Relaxed structures: CsRbMnF6

In CsRbMnF6, one Mn atom in 4 was replaced by Fe, Ga or Sb. All runs used one cell of 36 atoms, in which the atoms and the lattice relaxed.

CsRbMnF6 (F-43m), spin-polarized, relaxed in PBEsol (VASP):
{"group": "F-43m", "cell": {"a": 8.691}, "sites": [["Cs", "4c", 0.25, 0.25, 0.25], ["F", "24f", 0, 0, 0.2091], ["Mn", "4a", 0, 0, 0], ["Rb", "4d", 0.25, 0.25, 0.75]]}

Fe substituting for Mn in CsRbMnF6 (F-43m), 1 in 4, spin-polarized, relaxed in PBEsol (VASP):
{"group": "P-43m", "cell": {"a": 8.684}, "sites": [["Cs", "4e", 0.2496, 0.2496, 0.2496], ["F", "6f", 0, 0, 0.208], ["F", "6g", 0.2092, 0.5, 0.5], ["F", "12h", 0, 0.2907, 0.5], ["Fe", "1a", 0, 0, 0], ["Mn", "3c", 0, 0.5, 0.5], ["Rb", "4e", 0.2496, 0.2496, 0.7504]]}

Ga substituting for Mn in CsRbMnF6 (F-43m), 1 in 4, spin-polarized, relaxed in PBEsol (VASP):
{"group": "P-43m", "cell": {"a": 8.718}, "sites": [["Cs", "4e", 0.2437, 0.2437, 0.2437], ["F", "6f", 0, 0, 0.2195], ["F", "6g", 0.2061, 0.5, 0.5], ["F", "12h", 0, 0.2933, 0.5], ["Ga", "1a", 0, 0, 0], ["Mn", "3c", 0, 0.5, 0.5], ["Rb", "4e", 0.2349, 0.2349, 0.7651]]}

Sb substituting for Mn in CsRbMnF6 (F-43m), 1 in 4, spin-polarized, relaxed in PBEsol (VASP):
{"group": "P-43m", "cell": {"a": 8.791}, "sites": [["Cs", "4e", 0.2605, 0.2605, 0.2605], ["F", "6f", 0, 0, 0.2174], ["F", "6g", 0.2156, 0.5, 0.5], ["F", "12h", 0, 0.2914, 0.5], ["Mn", "3c", 0, 0.5, 0.5], ["Rb", "4e", 0.272, 0.272, 0.728], ["Sb", "1a", 0, 0, 0]]}
